Relaxed structures: TiSe3

Biaxial strain was applied to TiSe3 in the (010) plane. Positive strain is tensile. The atoms and the rest of the lattice relaxed, so that the only stress is the imposed one.

TiSe3 (Cmcm), -2.4% biaxial strain in the (010) plane, relaxed in r2SCAN+D3(BJ) (VASP):
{"group": "Cmcm", "cell": {"a": 5.182, "b": 18.702, "c": 3.463}, "sites": [["Se", "4c", 0, 0.2746, 0.25], ["Se", "8g", 0.2247, 0.0884, 0.25], ["Ti", "4c", 0, 0.1719, 0.75]]}

TiSe3 (Cmcm), -2.4% biaxial strain in the (010) plane, relaxed in rev-vdW-DF2 (VASP):
{"group": "Cmcm", "cell": {"a": 5.17, "b": 18.626, "c": 3.435}, "sites": [["Se", "4c", 0, 0.2754, 0.25], ["Se", "8g", 0.2329, 0.0867, 0.25], ["Ti", "4c", 0, 0.1696, 0.75]]}

TiSe3 (Cmcm), -1.2% biaxial strain in the (010) plane, relaxed in r2SCAN+D3(BJ) (VASP):
{"group": "Cmcm", "cell": {"a": 5.245, "b": 18.633, "c": 3.506}, "sites": [["Se", "4c", 0, 0.2745, 0.25], ["Se", "8g", 0.2211, 0.089, 0.25], ["Ti", "4c", 0, 0.1727, 0.75]]}

TiSe3 (Cmcm), -1.2% biaxial strain in the (010) plane, relaxed in rev-vdW-DF2 (VASP):
{"group": "Cmcm", "cell": {"a": 5.233, "b": 18.543, "c": 3.477}, "sites": [["Se", "4c", 0, 0.2755, 0.25], ["Se", "8g", 0.2294, 0.0873, 0.25], ["Ti", "4c", 0, 0.1701, 0.75]]}

TiSe3 (Cmcm), +1.2% biaxial strain in the (010) plane, relaxed in r2SCAN+D3(BJ) (VASP):
{"group": "Cmcm", "cell": {"a": 5.373, "b": 18.448, "c": 3.591}, "sites": [["Se", "4c", 0, 0.2747, 0.25], ["Se", "8g", 0.2157, 0.0898, 0.25], ["Ti", "4c", 0, 0.1732, 0.75]]}

TiSe3 (Cmcm), +1.2% biaxial strain in the (010) plane, relaxed in rev-vdW-DF2 (VASP):
{"group": "Cmcm", "cell": {"a": 5.36, "b": 18.398, "c": 3.562}, "sites": [["Se", "4c", 0, 0.2755, 0.25], ["Se", "8g", 0.222, 0.0886, 0.25], ["Ti", "4c", 0, 0.1715, 0.75]]}

TiSe3 (Cmcm), +2.4% biaxial strain in the (010) plane, relaxed in r2SCAN+D3(BJ) (VASP):
{"group": "Cmcm", "cell": {"a": 5.437, "b": 18.354, "c": 3.634}, "sites": [["Se", "4c", 0, 0.2748, 0.25], ["Se", "8g", 0.2131, 0.0902, 0.25], ["Ti", "4c", 0, 0.1734, 0.75]]}

TiSe3 (Cmcm), +2.4% biaxial strain in the (010) plane, relaxed in rev-vdW-DF2 (VASP):
{"group": "Cmcm", "cell": {"a": 5.424, "b": 18.322, "c": 3.604}, "sites": [["Se", "4c", 0, 0.2755, 0.25], ["Se", "8g", 0.2186, 0.0891, 0.25], ["Ti", "4c", 0, 0.1722, 0.75]]}

TiSe3 (Cmcm), +2.4% biaxial strain in the (010) plane, other dimensions held, relaxed in r2SCAN+D3(BJ) (VASP):
{"group": "Cmcm", "cell": {"a": 5.437, "b": 18.544, "c": 3.634}, "sites": [["Se", "4c", 0, 0.2744, 0.25], ["Se", "8g", 0.2131, 0.0913, 0.25], ["Ti", "4c", 0, 0.174, 0.75]]}

TiSe3 (Cmcm), +2.4% biaxial strain in the (010) plane, other dimensions held, relaxed in rev-vdW-DF2 (VASP):
{"group": "Cmcm", "cell": {"a": 5.424, "b": 18.463, "c": 3.604}, "sites": [["Se", "4c", 0, 0.2752, 0.25], ["Se", "8g", 0.2184, 0.09, 0.25], ["Ti", "4c", 0, 0.1726, 0.75]]}
